Computed properties of VHf2TaO8 (Cmm2)

This crystal was built from VNb2TaO8 (Cmm2; itself made from NbO2 by substitution) by replacing Nb by Hf.

The geometry is from r2SCAN (VASP, 520 eV cutoff) under symmetry constraints. Single-point runs followed with the hybrid HSE06 (VASP). Values from PBEsol (VASP) follow a separate relaxation.

Computing times, on virtual CPUs of a shared Intel Xeon server
Method | k-points | One run
r2SCAN (VASP) | 6×6×5 | not given
r2SCAN (GPAW) | 6×6×5 | 4.1 min on 8 CPUs
PBEsol (VASP) | 6×6×5 | not given
LAK (VASP) | 6×6×5 | not given
HSE06 (VASP) | 4×4×3 | not given
One run is the wall time to compute the 12-atom cell from scratch, at fixed geometry with those k-points, plus any analysis of its bands, orbitals and charges, which differs between methods.

The density of states is a broadened average over interpolated bands, and can be 20% or more from the value at the Fermi level itself. The spins were started parallel, and another order may lie lower.

The crystal is orthorhombic (Cmm2). Its primitive cell in fractional coordinates:
a, b, c = 4.746, 4.746, 6.274 Å; α, β, γ = 90°, 90°, 90.31°
O 0.308 0.692 0.0093
O 0.1948 0.1948 0.7464
O 0.692 0.308 0.0093
O 0.8052 0.8052 0.7464
O 0.3027 0.6973 0.4897
O 0.2029 0.2029 0.2522
O 0.6973 0.3027 0.4897
O 0.7971 0.7971 0.2522
V 0 0 0.4993
Hf 0.5 0.5 0.7489
Hf 0 0 0.9985
Ta 0.5 0.5 0.258

At 0 K, the machine-learned potential SevenNet-0 finds no imaginary vibration in a supercell of 48 atoms.

Property | r2SCAN | HSE06 | PBEsol
Band gap (eV) | 0.72 | 2.84 | 0.00
Formation energy (eV/atom) | −3.407 | n/a | −3.125
Spin moment per atom (μB) | 0.17 | 0.17 | 0.17
Volume per atom (Å³) | 11.78 | n/a | 11.65
Density of states within 0.4 eV of E_F (states/eV per atom) | n/a | n/a | 0.32

In r2SCAN the valence edge is mainly V d; the conduction edge is mainly V d. Local-orbital PBEsol in the program CP2K has no result, as it didn't converge within the allowed steps.